Relaxed structures: MgSc2SnO6

Hydrostatic pressure was applied to MgSc2SnO6. The atoms and the lattice relaxed at each pressure.

MgSc2SnO6 (R3), relaxed in SCAN+rVV10 (VASP):
{"group": "R3", "cell": {"a": 5.286, "c": 14.16}, "sites": [["Mg", "3a", 0, 0, 0.9994], ["O", "9b", 0.0367, 0.3604, 0.5611], ["O", "9b", 0.038, 0.6711, 0.0617], ["Sc", "3a", 0, 0, 0.2875], ["Sc", "3a", 0, 0, 0.7865], ["Sn", "3a", 0, 0, 0.4963]]}

MgSc2SnO6 (R3), at 4 GPa, relaxed in r2SCAN (our DFT code):
{"group": "R3", "cell": {"a": 5.262, "c": 14.061}, "sites": [["Mg", "3a", 0, 0, 0.9993], ["O", "9b", 0.0362, 0.3602, 0.5612], ["O", "9b", 0.0376, 0.6708, 0.0619], ["Sc", "3a", 0, 0, 0.2873], ["Sc", "3a", 0, 0, 0.7861], ["Sn", "3a", 0, 0, 0.4962]]}

MgSc2SnO6 (R3), at 4 GPa, relaxed in PBEsol (our DFT code):
{"group": "R3", "cell": {"a": 5.257, "c": 14.02}, "sites": [["Mg", "3a", 0, 0, 0.9998], ["O", "9b", 0.036, 0.3625, 0.5612], ["O", "9b", 0.0364, 0.6684, 0.0614], ["Sc", "3a", 0, 0, 0.2874], ["Sc", "3a", 0, 0, 0.786], ["Sn", "3a", 0, 0, 0.4969]]}

MgSc2SnO6 (R3), at 4 GPa, relaxed in SCAN+rVV10 (VASP):
{"group": "R3", "cell": {"a": 5.253, "c": 14.035}, "sites": [["Mg", "3a", 0, 0, 0.9991], ["O", "9b", 0.0378, 0.3611, 0.5615], ["O", "9b", 0.0381, 0.6728, 0.0617], ["Sc", "3a", 0, 0, 0.2872], ["Sc", "3a", 0, 0, 0.7861], ["Sn", "3a", 0, 0, 0.4963]]}

MgSc2SnO6 (R3), at 4 GPa, relaxed in LDA (CP2K):
{"group": "R3", "cell": {"a": 5.215, "c": 13.885}, "sites": [["Mg", "3a", 0, 0, 0.9996], ["O", "9b", 0.0002, 0.7034, 0.6053], ["O", "9b", 0.0084, 0.3056, 0.1056], ["Sc", "3a", 0, 0, 0.2139], ["Sc", "3a", 0, 0, 0.7125], ["Sn", "3a", 0, 0, 0.5027]]}

MgSc2SnO6 (R3), at 8 GPa, relaxed in r2SCAN (our DFT code):
{"group": "R3", "cell": {"a": 5.233, "c": 13.927}, "sites": [["Mg", "3a", 0, 0, 0.0009], ["O", "9b", 0.0057, 0.7046, 0.6049], ["O", "9b", 0.0097, 0.3056, 0.1051], ["Sc", "3a", 0, 0, 0.2145], ["Sc", "3a", 0, 0, 0.7132], ["Sn", "3a", 0, 0, 0.5034]]}

MgSc2SnO6 (R3), at 8 GPa, relaxed in PBEsol (our DFT code):
{"group": "R3", "cell": {"a": 5.228, "c": 13.879}, "sites": [["Mg", "3a", 0, 0, 0.0003], ["O", "9b", 0.0034, 0.7035, 0.6053], ["O", "9b", 0.0072, 0.3033, 0.1051], ["Sc", "3a", 0, 0, 0.2146], ["Sc", "3a", 0, 0, 0.713], ["Sn", "3a", 0, 0, 0.5028]]}

MgSc2SnO6 (R3), at 8 GPa, relaxed in SCAN+rVV10 (VASP):
{"group": "R3", "cell": {"a": 5.226, "c": 13.899}, "sites": [["Mg", "3a", 0, 0, 0.0011], ["O", "9b", 0.0078, 0.7052, 0.605], ["O", "9b", 0.0105, 0.3047, 0.1048], ["Sc", "3a", 0, 0, 0.2146], ["Sc", "3a", 0, 0, 0.7134], ["Sn", "3a", 0, 0, 0.5033]]}

MgSc2SnO6 (R3), at 8 GPa, relaxed in LDA (CP2K):
{"group": "R3", "cell": {"a": 5.188, "c": 13.751}, "sites": [["Mg", "3a", 0, 0, 0.9997], ["O", "9b", 0.0019, 0.7039, 0.6054], ["O", "9b", 0.009, 0.305, 0.1053], ["Sc", "3a", 0, 0, 0.2146], ["Sc", "3a", 0, 0, 0.7131], ["Sn", "3a", 0, 0, 0.5024]]}

MgSc2SnO6 (R3), at 12 GPa, relaxed in r2SCAN (our DFT code):
{"group": "R3", "cell": {"a": 5.207, "c": 13.801}, "sites": [["Mg", "3a", 0, 0, 0.999], ["O", "9b", 0.0383, 0.6739, 0.0618], ["O", "9b", 0.0385, 0.3618, 0.5619], ["Sc", "3a", 0, 0, 0.2864], ["Sc", "3a", 0, 0, 0.7849], ["Sn", "3a", 0, 0, 0.4969]]}

MgSc2SnO6 (R3), at 12 GPa, relaxed in PBEsol (our DFT code):
{"group": "R3", "cell": {"a": 5.201, "c": 13.749}, "sites": [["Mg", "3a", 0, 0, 0.0004], ["O", "9b", 0.005, 0.7039, 0.6053], ["O", "9b", 0.0075, 0.3024, 0.1048], ["Sc", "3a", 0, 0, 0.2153], ["Sc", "3a", 0, 0, 0.7135], ["Sn", "3a", 0, 0, 0.5024]]}

MgSc2SnO6 (R3), at 12 GPa, relaxed in SCAN+rVV10 (VASP):
{"group": "R3", "cell": {"a": 5.201, "c": 13.77}, "sites": [["Mg", "3a", 0, 0, 0.9988], ["O", "9b", 0.0389, 0.6761, 0.0617], ["O", "9b", 0.0402, 0.3625, 0.5622], ["Sc", "3a", 0, 0, 0.2861], ["Sc", "3a", 0, 0, 0.7848], ["Sn", "3a", 0, 0, 0.4969]]}

MgSc2SnO6 (R3), at 12 GPa, relaxed in LDA (CP2K):
{"group": "R3", "cell": {"a": 5.162, "c": 13.629}, "sites": [["Mg", "3a", 0, 0, 0], ["O", "9b", 0.0035, 0.7044, 0.6054], ["O", "9b", 0.0097, 0.3044, 0.1049], ["Sc", "3a", 0, 0, 0.2152], ["Sc", "3a", 0, 0, 0.7135], ["Sn", "3a", 0, 0, 0.5021]]}
